KNaMg2Sn4O10F2 (C2/m)

This crystal was modelled from KNaMg2Si4O10F2 (C2/m) by replacing Si by Sn.

r2SCAN: meta-GGA DFT, gave the structure
HSE06: hybrid DFT, relaxed for itself
PBEsol: plane-wave DFT, relaxed for itself

Computing times, on virtual CPUs of a shared Intel Xeon server
Method | k-points | One run
r2SCAN | 5×5×2 | 3.2 min on 2 CPUs
PBEsol | 5×5×2 | 91 s on 2 CPUs
r2SCAN+rVV10 | 5×5×2 | 2.3 min on 1 CPU
B3LYP | 4×4×2 | 5.2 min on 4 CPUs
HSE06 | 4×4×2 | 5.9 min on 2 CPUs
One run is the wall time to compute the 20-atom cell from scratch, at fixed geometry with those k-points, plus any analysis of its bands, orbitals and charges, which differs between methods. Semilocal runs correct the energies, forces and stresses of B3LYP and HSE06 for a coarse k-mesh, and a single run's time leaves them out.

The HSE06 k-mesh is coarse, which can put its gap about 0.05 eV off.

data_KNaMg2Sn4O10F2
_symmetry_space_group_name_H-M 'C2/m'
_symmetry_Int_Tables_number 12
_cell_length_a 5.81
_cell_length_b 9.856
_cell_length_c 11.213
_cell_angle_alpha 90
_cell_angle_beta 101.63
_cell_angle_gamma 90
loop_
_atom_site_label
_atom_site_fract_x
_atom_site_fract_y
_atom_site_fract_z
O1 0.4371 0 0.1618
O2 0.1522 0.3147 0.4005
O3 0.3523 0.3055 0.148
F1 0.0878 0 0.4055
Na1 0 0.5 0.5
Mg1 0 0.1637 0.5
Sn1 0.083 0.329 0.2264
K1 0 0 0

K has 6 O at 2.78 to 2.81 Å; Na has 2 F at 2.42 and 4 O at 2.40 Å; Mg has 2 F at 2.05 and 4 O at 2.11 to 2.15 Å.

Property | r2SCAN | HSE06 | PBEsol
Band gap (eV) | 2.53 | 3.70 | 1.95
Formation energy (eV/atom) | −2.095 | −1.958 | −1.953
Volume per atom (Å³) | 15.72 | 16.02 | 15.82
Mean static permittivity | n/a | n/a | 9.0
Bulk modulus (GPa) | n/a | n/a | 39
Harmonic-mean electron mass (m_e) | 0.436 | 0.440 | 0.418

In r2SCAN the gap is indirect; the valence edge is mainly O p.

At 0 K, r2SCAN finds no imaginary vibration at the zone centre.